Relaxed structures: W2Mo

Films of W2Mo with (110) faces were cut to different thicknesses. Each has the bulk's composition, and bare surfaces. Indices refer to the conventional cell of the ordered crystal (Cmme). On the cubic axes of the simpler crystal in which Mo and W aren't told apart, (110) is of the type {211}. The in-plane lattice was held at the bulk's, and all atoms relaxed.

W2Mo (Cmme), relaxed in LDA (VASP):
{"group": "Cmme", "cell": {"a": 3.135, "b": 4.442, "c": 13.257}, "sites": [["Mo", "4g", 0, 0.25, 0.9174], ["W", "4g", 0, 0.25, 0.2488], ["W", "4g", 0, 0.25, 0.5837]]}

The (110) surface of W2Mo (Cmme), 3.8 Å film, relaxed in LDA (VASP):
9
Lattice="13.2569 0 0 0 2.7185 0 0 0 15.5615" pbc="T T F"
Mo 1.102 0.986 6.691
W 5.519 0.992 6.657
W 9.95 0.971 6.663
W 3.316 0.003 7.781
W 7.738 0.003 7.781
Mo 12.145 0.003 7.781
Mo 1.102 1.739 8.871
W 5.519 1.733 8.904
W 9.95 1.754 8.898

The (110) surface of W2Mo (Cmme), 5.1 Å film, relaxed in LDA (VASP):
12
Lattice="13.2569 0 0 0 2.7185 0 0 0 16.8423" pbc="T T F"
Mo 1.091 1.022 6.689
W 9.959 1.035 6.689
W 5.521 1.05 6.674
W 3.306 0.045 7.759
W 7.737 0.042 7.76
Mo 12.156 0.061 7.793
Mo 1.101 1.76 9.049
W 5.52 1.779 9.082
W 9.951 1.776 9.083
W 3.298 0.786 10.153
W 7.736 0.771 10.169
Mo 12.166 0.799 10.153

The (110) surface of W2Mo (Cmme), 6.4 Å film, relaxed in LDA (VASP):
15
Lattice="13.2569 0 0 0 2.7185 0 0 0 18.1231" pbc="T T F"
W 5.514 0.984 6.638
W 9.957 0.97 6.643
Mo 1.101 0.978 6.658
W 3.303 0.046 7.781
W 7.738 0.045 7.769
Mo 12.158 0.063 7.784
Mo 1.098 1.818 9.062
W 5.523 1.818 9.062
W 9.95 1.818 9.062
W 3.303 0.871 10.342
Mo 12.158 0.854 10.339
W 7.738 0.872 10.354
Mo 1.101 2.658 11.465
W 5.514 2.651 11.485
W 9.957 2.665 11.48
